Computed properties of VNi3Se4 (Ima2)

VNi3Se4 was modelled from VNi3Se4 (P-43m) by rearranging the V and Ni atoms into a pattern of space group Ima2.

r2SCAN: meta-GGA DFT (our DFT code), gave the structure
PBEsol: plane-wave DFT (our DFT code), relaxed for itself
PET-OMat-S: machine-learned potential, relaxed for itself

Computing times, on virtual CPUs of a shared AMD EPYC server
Method | k-points | One run
r2SCAN (our DFT code) | 6×6×6 | 6 min on 12 CPUs
r2SCAN (VASP) | 6×6×6 | not given
PBEsol (our DFT code) | 6×6×6 | 2.2 min on 4 CPUs
r2SCAN (our DFT code, second run) | 6×6×6 | 7.3 min on 4 CPUs
PET-OMat-S | n/a | under 1 s on 1 CPU
PBEsol+DMFT (w2dynamics) | 6×6×6 | not given
One run is the wall time to compute the 16-atom cell from scratch, at fixed geometry with those k-points, plus any analysis of its bands, orbitals and charges, which differs between methods. DMFT's k-points and times are for primitive cells, which can have fewer atoms, and one run covers its bands and all the iterations of its loop.

r2SCAN tends to overstate a metal's moments. The density of states is a broadened average over interpolated bands, and can be 20% or more from the value at the Fermi level itself. The spins were started parallel, and another order may lie lower.

Orthorhombic, Ima2 (No. 46), with a = 7.544 Å, b = 7.691 Å, c = 10.630 Å
Ni 4b (3/4, 0.235, 0.4986), 4a (0, 0, 0.5083), 4b (1/4, 0.724, 0.2599)
V 4a (0, 0, 0.9858)
Se 4b (3/4, 0.011, 0.1273), 4b (1/4, 0.485, 0.1307), 8c (0.013, 0.237, 0.3696)

Property | Method and value
Formation energy (eV/atom) | PBEsol gives −0.361, PET-OMat-S gives −0.348
Spin moment per atom (μB) | PBEsol gives 0.06
Volume per atom (Å³) | PBEsol gives 17.92, PET-OMat-S gives 19.24
Bulk modulus (GPa) | PET-OMat-S gives 39
Density of states within 0.4 eV of E_F (states/eV per atom) | PBEsol gives 0.77

The hybrid HSE06 in our DFT code has no result, as its electronic state failed the program's own checks. Dynamical mean-field theory (PBEsol+DMFT in w2dynamics; U = 8.5 eV and J = 0.93 eV on Ni d; U = 4.9 eV and J = 0.64 eV on V d; a static U of 3 eV on Se p) describes the paramagnet at 600 K. Such results depend on U and J, and some true Mott insulators stay metals. The paramagnet is a Fermi liquid. It has a mass enhancement of 1.7 and unscreened d moments of up to 0.8 μB.

At 0 K, PET-OMat-S finds no imaginary vibration at the zone centre. In r2SCAN another ordering, of space group P-43m, lies 77 meV/atom lower.